SnAuAgIn (P42/mmc)

This crystal was derived from PdAuAgIn (P42/mmc; itself made from Pd2AuIn by substitution) by replacing Pd by Sn.

Structure relaxed by r2SCAN in a DFT program. Relaxed separately: PBEsol and the machine-learned potential SevenNet-0.

Computing times, on virtual CPUs of a shared Intel Xeon server
Method | k-points | One run
r2SCAN | 9×9×4 | 2.2 min on 1 CPU
PBEsol | 9×9×4 | 89 s on 1 CPU
r2SCAN+SOC | 9×9×4 | 2.4 min on 8 CPUs
HSE06 | 7×7×3 | 1.8 min on 4 CPUs
SevenNet-0 | n/a | under 1 s on 1 CPU
One run is the wall time to compute the 8-atom cell from scratch, at fixed geometry with those k-points, plus any analysis of its bands, orbitals and charges, which differs between methods.

A machine-learned potential finds that this structure, once disturbed, distorts and gains at least 65 meV per atom. The density of states is a broadened average over interpolated bands, and can be 20% or more from the value at the Fermi level itself.

{"space_group": "P42/mmc (No. 131)", "abc_angstrom": [4.271, 4.271, 9.242], "angles": [90, 90, 90], "sites": [["Sn", "2e", 0, 0, 0.25], ["Ag", "2f", 0.5, 0.5, 0.25], ["In", "2c", 0, 0.5, 0], ["Au", "2d", 0.5, 0, 0]]}

Property | Method and value
Formation energy (eV/atom) | r2SCAN gives 0.044, PBEsol gives −0.015, SevenNet-0 gives −0.020
Volume per atom (Å³) | r2SCAN gives 21.08, PBEsol gives 20.44, SevenNet-0 gives 21.77
Density of states at E_F (states/eV per atom) | r2SCAN gives 0.38, PBEsol gives 0.39
Highest phonon at Γ (cm⁻¹) | PBEsol gives 137, SevenNet-0 gives 108

It has no band gap in r2SCAN. It has none in HSE06 either.

At 0 K, SevenNet-0 finds it unstable, with imaginary vibration at the zone centre (down to 44i cm⁻¹). In r2SCAN it is unstable against its elements.